Relaxed structures: CuAlCl4

In CuAlCl4, every Cl atom was replaced by F or Br. Each began in the structure of CuAlCl4, and the atoms and the lattice relaxed within its symmetry.

CuAlCl4 (I-4), relaxed in LDA+U (VASP):
{"group": "I-4", "cell": {"a": 5.146, "c": 9.885}, "sites": [["Al", "2d", 0, 0.5, 0.75], ["Cl", "8g", 0.2347, 0.7506, 0.6268], ["Cu", "2a", 0, 0, 0]]}

CuAlCl4 (I-4), relaxed in PBEsol0 (our DFT code):
{"group": "I-4", "cell": {"a": 5.506, "c": 9.905}, "sites": [["Al", "2d", 0, 0.5, 0.75], ["Cl", "8g", 0.2251, 0.2705, 0.8722], ["Cu", "2a", 0, 0, 0]]}

CuAlCl4 (I-4), relaxed in LDA (CP2K):
{"group": "I-4", "cell": {"a": 5.141, "c": 9.886}, "sites": [["Al", "2d", 0, 0.5, 0.75], ["Cl", "8g", 0.2333, 0.7524, 0.6272], ["Cu", "2a", 0, 0, 0]]}

CuAlF4 (I-4), unstable to distortion according to a learned potential, relaxed in HSE06 (VASP) (doubtful: it relaxed to a cell whose proportions differ from the given one's by over 8%):
{"group": "I-4", "cell": {"a": 5.586, "c": 9.356}, "sites": [["Al", "2d", 0, 0.5, 0.75], ["Cu", "2a", 0, 0, 0], ["F", "8g", 0.0931, 0.2724, 0.8539]]}

CuAlBr4 (I-4), relaxed in LDA+U (VASP):
{"group": "I-4", "cell": {"a": 5.483, "c": 10.417}, "sites": [["Al", "2d", 0, 0.5, 0.75], ["Br", "8g", 0.2378, 0.7546, 0.625], ["Cu", "2a", 0, 0, 0]]}

CuAlBr4 (I-4), relaxed in SOGGA (VASP):
{"group": "I-4", "cell": {"a": 5.72, "c": 10.372}, "sites": [["Al", "2d", 0, 0.5, 0.75], ["Br", "8g", 0.2367, 0.7395, 0.6249], ["Cu", "2a", 0, 0, 0]]}

CuAlBr4 (I-4), relaxed in PBEsol0 (VASP):
{"group": "I-4", "cell": {"a": 5.75, "c": 10.438}, "sites": [["Al", "2d", 0, 0.5, 0.75], ["Br", "8g", 0.2326, 0.737, 0.6262], ["Cu", "2a", 0, 0, 0]]}

CuAlBr4 (I-4), relaxed in LDA (CP2K):
{"group": "I-4", "cell": {"a": 5.507, "c": 10.472}, "sites": [["Al", "2d", 0, 0.5, 0.75], ["Br", "8g", 0.2362, 0.7538, 0.6258], ["Cu", "2a", 0, 0, 0]]}

CuAlBr4 (I-4), held on the lattice of CuAlCl4, relaxed in PBEsol (our DFT code):
{"group": "I-4", "cell": {"a": 5.473, "c": 9.873}, "sites": [["Al", "2d", 0, 0.5, 0.75], ["Br", "8g", 0.2343, 0.2376, 0.375], ["Cu", "2a", 0, 0, 0]]}

CuAlBr4 (I-4), held on the lattice of CuAlCl4, relaxed in SOGGA (VASP):
{"group": "I-4", "cell": {"a": 5.438, "c": 9.834}, "sites": [["Al", "2d", 0, 0.5, 0.75], ["Br", "8g", 0.2317, 0.2381, 0.375], ["Cu", "2a", 0, 0, 0]]}

CuAlBr4 (I-4), held on the lattice of CuAlCl4, relaxed in r2SCAN (our DFT code):
{"group": "I-4", "cell": {"a": 5.456, "c": 10.028}, "sites": [["Al", "2d", 0, 0.5, 0.75], ["Br", "8g", 0.2348, 0.2359, 0.3738], ["Cu", "2a", 0, 0, 0]]}

CuAlBr4 (I-4), held on the lattice of CuAlCl4, relaxed in HSE06 (our DFT code):
{"group": "I-4", "cell": {"a": 5.786, "c": 9.983}, "sites": [["Al", "2d", 0, 0.5, 0.75], ["Br", "8g", 0.2294, 0.745, 0.6255], ["Cu", "2a", 0, 0, 0]]}

CuAlBr4 (I-4), held on the lattice of CuAlCl4, relaxed in PBEsol0 (our DFT code):
{"group": "I-4", "cell": {"a": 5.508, "c": 9.903}, "sites": [["Al", "2d", 0, 0.5, 0.75], ["Br", "8g", 0.234, 0.7617, 0.6258], ["Cu", "2a", 0, 0, 0]]}

CuAlBr4 (I-4), held on the lattice of CuAlCl4, relaxed in LDA (CP2K):
{"group": "I-4", "cell": {"a": 5.141, "c": 9.886}, "sites": [["Al", "2d", 0, 0.5, 0.75], ["Br", "8g", 0.2147, 0.2402, 0.374], ["Cu", "2a", 0, 0, 0]]}
